Relaxed structures: PbSnSTe

Films of PbSnSTe were cut with (010) or (110) faces. Each has the bulk's composition, and bare surfaces. Indices refer to the conventional cell of the ordered crystal (P21/m). The in-plane lattice was held at the bulk's, and all atoms relaxed.

PbSnSTe (P21/m), relaxed in HSE06 (VASP):
{"group": "P2_1/m", "cell": {"a": 7.559, "b": 4.36, "c": 7.67, "beta": 109.98}, "sites": [["Pb", "2e", 0.2612, 0.25, 0.5119], ["S", "2e", 0.4988, 0.75, 0.7811], ["Sn", "2e", 0.2886, 0.75, 0.0045], ["Te", "2e", 0.0023, 0.25, 0.7489]]}

The (010) surface of PbSnSTe (P21/m), 10.8 Å film, relaxed in HSE06 (VASP):
20
Lattice="7.6658 -0.0157 0 -2.5686 7.1092 0 0 0 21.622" pbc="T T F"
Te -0.58 7.008 6.35
Sn 6.816 2.127 6.595
Pb 1.716 5.225 6.551
S 4.754 3.501 6.726
Pb 3.15 1.841 8.503
S 0.552 3.5 8.457
Sn -1.868 5.219 8.476
Te 3.246 7.071 8.535
Sn 6.812 2.052 10.811
S 4.776 3.409 10.811
Pb 1.796 5.26 10.811
Te -0.499 7.032 10.811
Pb 3.15 1.841 13.119
Sn -1.868 5.219 13.146
Te 3.246 7.071 13.087
S 0.552 3.5 13.165
S 4.754 3.501 14.896
Sn 6.816 2.127 15.027
Pb 1.716 5.225 15.071
Te -0.58 7.008 15.272

The (010) surface of PbSnSTe (P21/m), 10.8 Å film, relaxed in PBEsol (VASP):
20
Lattice="7.4856 0.0017 0 -2.4924 6.9971 0 0 0 21.622" pbc="T T F"
Te -0.581 6.908 6.412
Sn 6.723 2.114 6.636
Pb 1.708 5.089 6.609
S 4.614 3.469 6.756
Sn -1.826 5.138 8.55
Pb 3.086 1.852 8.557
S 0.551 3.443 8.591
Te 3.188 6.985 8.556
Sn 6.705 2.028 10.811
S 4.622 3.438 10.811
Pb 1.8 5.133 10.811
Te -0.534 6.923 10.811
S 0.551 3.443 13.031
Pb 3.086 1.852 13.065
Sn -1.826 5.138 13.072
Te 3.188 6.985 13.066
S 4.614 3.469 14.866
Sn 6.723 2.114 14.986
Pb 1.708 5.089 15.013
Te -0.581 6.908 15.21

The (010) surface of PbSnSTe (P21/m), 10.8 Å film, relaxed in r2SCAN (VASP):
20
Lattice="7.6846 -0.0027 0 -2.5627 7.0894 0 0 0 21.622" pbc="T T F"
Te -0.558 6.997 6.332
Pb 1.735 5.192 6.531
Sn 6.833 2.137 6.574
S 4.769 3.516 6.724
Pb 3.149 1.854 8.497
S 0.553 3.48 8.457
Sn -1.868 5.223 8.474
Te 3.263 7.054 8.52
Sn 6.833 2.057 10.811
S 4.804 3.44 10.811
Pb 1.817 5.216 10.811
Te -0.478 7.009 10.811
Pb 3.149 1.854 13.125
Sn -1.868 5.223 13.148
Te 3.263 7.054 13.102
S 0.553 3.48 13.165
S 4.769 3.516 14.898
Sn 6.833 2.137 15.048
Pb 1.735 5.192 15.091
Te -0.558 6.997 15.29

The (110) surface of PbSnSTe (P21/m), 11.0 Å film, relaxed in HSE06 (VASP):
24
Lattice="7.6658 -0.0134 0 -2.5686 8.3392 0 0 0 23.7883" pbc="T T F"
Sn -1.666 5.961 6.684
Te 1.86 0.404 7.167
S 0.431 4.782 7.555
Pb 3.43 3.291 8.136
Pb 1.802 7.207 8.198
S 4.755 5.774 8.944
Te 5.901 1.69 9.085
Sn 0.906 0.038 9.916
Sn -0.6 4.466 9.912
Te 2.049 2.855 10.727
S 0.736 7.069 10.68
Pb 4.56 1.176 11.77
Pb 3.094 5.688 12.018
Te 5.605 4.009 13.062
S 4.35 8.135 13.108
Sn 0.588 2.411 13.876
Sn -0.918 6.839 13.872
Te 1.753 5.174 14.703
S 2.899 1.09 14.844
Pb 3.283 7.997 15.59
Pb 4.223 3.573 15.653
S -0.443 2.096 16.233
Te -1.872 6.473 16.621
Sn 1.654 0.916 17.104

The (110) surface of PbSnSTe (P21/m), 11.0 Å film, relaxed in PBEsol (VASP):
24
Lattice="7.4856 0.0014 0 -2.4924 8.2181 0 0 0 23.7883" pbc="T T F"
Sn -1.731 5.913 6.808
Te 1.752 0.462 7.237
S 0.41 4.717 7.546
Pb 3.121 3.252 8.197
Pb 1.712 7.129 8.348
Te 5.703 1.703 9.042
S 4.516 5.776 9.097
Sn 0.682 0.032 10.005
Sn -0.625 4.411 9.957
Te 1.906 2.823 10.868
S 0.604 6.909 10.852
Pb 4.457 1.165 11.808
Pb 3.03 5.618 11.981
Te 5.581 3.96 12.921
S 4.391 8.092 12.936
Sn 0.626 2.371 13.831
Sn -0.681 6.749 13.783
S 2.971 1.007 14.692
Te 1.784 5.08 14.746
Pb 3.282 7.872 15.44
Pb 4.366 3.531 15.591
S -0.408 2.065 16.242
Te -1.751 6.319 16.551
Sn 1.733 0.868 16.98

The (110) surface of PbSnSTe (P21/m), 11.0 Å film, relaxed in r2SCAN (VASP):
24
Lattice="7.6846 -0.0023 0 -2.5627 8.3288 0 0 0 23.7883" pbc="T T F"
Sn -1.685 5.945 6.691
Te 1.843 0.399 7.175
S 0.425 4.761 7.557
Pb 3.435 3.315 8.122
Pb 1.83 7.191 8.178
S 4.751 5.775 8.96
Te 5.915 1.687 9.099
Sn 0.889 0.059 9.931
Sn -0.588 4.452 9.928
Te 2.054 2.863 10.722
S 0.77 7.046 10.669
Pb 4.568 1.162 11.802
Pb 3.115 5.707 11.986
Te 5.628 4.007 13.067
S 4.35 8.152 13.119
Sn 0.586 2.42 13.861
Sn -0.891 6.813 13.858
Te 1.768 5.182 14.69
S 2.932 1.094 14.828
Pb 3.289 8.008 15.61
Pb 4.247 3.554 15.666
S -0.427 2.111 16.231
Te -1.845 6.473 16.613
Sn 1.682 0.927 17.097
